V3S5Se (Cm)

This crystal was modelled from Sn3S5Se (Cm; itself made from SnS2 by substitution) by replacing Sn by Ge, then replacing Ge by V.

The geometry is from r2SCAN+rVV10 (our DFT code, 500 eV cutoff) under symmetry constraints. Single-point runs followed with the hybrid HSE06 (our DFT code) and LDA (VASP). Values from rVV10 (our DFT code) follow a separate relaxation.

Computing times, on virtual CPUs of a shared AMD EPYC server
Method | k-points | One run
r2SCAN+rVV10 (our DFT code) | 9×9×4 | 1.7 min on 1 CPU
rVV10 (our DFT code) | 9×9×4 | 80 s on 1 CPU
LDA (VASP) | 9×9×4 | not given
r2SCAN (VASP) | 9×9×4 | not given
SCAN+rVV10 (VASP) | 9×9×4 | not given
HSE06 (our DFT code) | 9×9×4 | 69 s on 8 CPUs
One run is the wall time to compute the 9-atom cell from scratch, at fixed geometry with those k-points, plus any analysis of its bands, orbitals and charges, which differs between methods.

The formation energy's elemental references include the S8 molecule. HSE06 tends to make a metal's bands too wide and its moments too large, so a GGA is often nearer to measurement. The density of states is a broadened average over interpolated bands, and can be 20% or more from the value at the Fermi level itself.

The crystal is monoclinic (Cm). Its primitive cell in POSCAR format:
V3S5Se
1.0
0 -3.2094 0
-6.3745 1.6047 0.1376
2.5627 0 -7.7322
S Se V
5 1 3
Direct
0.3738 0.7476 0.9551
0.3032 0.6064 0.3551
0.0251 0.0502 0.3147
0.6857 0.3714 0.6366
0.6475 0.2949 0.0353
0.9723 0.9446 0.7002
0.0188 0.0376 0.037
0.6631 0.3263 0.3339
0.3105 0.621 0.6322

Property | Method and value
Formation energy (eV/atom) | r2SCAN+rVV10 gives −1.048, rVV10 gives −0.933
Volume per atom (Å³) | r2SCAN+rVV10 gives 17.45, rVV10 gives 17.98
Bulk modulus (GPa) | rVV10 gives 49
Density of states at E_F (states/eV per atom) | r2SCAN+rVV10 gives 0.49, HSE06 gives 0.21, rVV10 gives 0.58, LDA gives 0.57
Shear modulus (GPa) | rVV10 gives 29
Highest phonon at Γ (cm⁻¹) | r2SCAN+rVV10 gives 454, rVV10 gives 429

It has no band gap in r2SCAN+rVV10, and the states at the Fermi level are mainly V d. It has none in HSE06 either.

At 0 K, r2SCAN+rVV10 finds no imaginary vibration at the zone centre.